Trigonal LiTiC2O6 from first principles

LiTiC2O6 was modelled from LiVC2O6 (R32) by replacing V by Fe, then replacing Fe by Ti.

How was it computed?
VASP relaxed the cell in PBE, with PBE PAW potentials (Li_sv, C, O, Ti_sv), a 520 eV cutoff, Gaussian smearing of 0.1 eV. A copy was also relaxed with the machine-learned potential PET-OMat-S.

Computing times, on virtual CPUs of a shared server
Method | k-points | One run
PBE (VASP) | 8×8×8 | 3.3 min on 2 CPUs
PET-OMat-S | n/a | under 1 s on 1 CPU
One run is the wall time to compute the 10-atom cell from scratch, at fixed geometry with those k-points, plus any analysis of its bands, orbitals and charges, which differs between methods.

A machine-learned potential finds that this structure, once disturbed, distorts and gains at least 16 meV per atom. PBE often misses the gap of magnetic compounds like this one. The formation energy's elemental references include diamond-cubic C. Bulk LiTiC2O6 was computed with parallel spins. At its relaxed geometry under PBE, one antiparallel start ends about 50 meV per magnetic atom higher, and no other order was tried.

Where are the atoms?
The crystal is trigonal (R32). Its primitive cell in POSCAR format:
LiTiC2O6
1.0
0 -4.029 2.3262
0 0 4.6523
-5.428 -1.343 -2.3262
Li C O Ti
1 2 6 1
Direct
0.5 0 0.5
0.2541 0.4918 0.2376
0.7459 0.5082 0.7624
0.0132 0.2177 0.7614
0.5437 0.2254 0.2386
0.2309 0.7823 0.2386
0.4563 0.5305 0.7614
0.9868 0.4695 0.2386
0.7691 0.7746 0.7614
0 0 0

What is known of its stability?
At 0 K, PET-OMat-S finds it unstable, with imaginary vibration in a supercell of 80 atoms (down to 39i cm⁻¹).

What does the calculation predict?
Method | Formation energy (eV/atom) | Spin moment per atom (μB) | Volume per atom (Å³) | Bulk modulus (GPa)
PBE | −1.839 | 0.10 | 10.17 | n/a
PET-OMat-S | n/a | n/a | 10.25 | 66

It has no band gap in PBE, and the states at the Fermi level are mainly Ti d.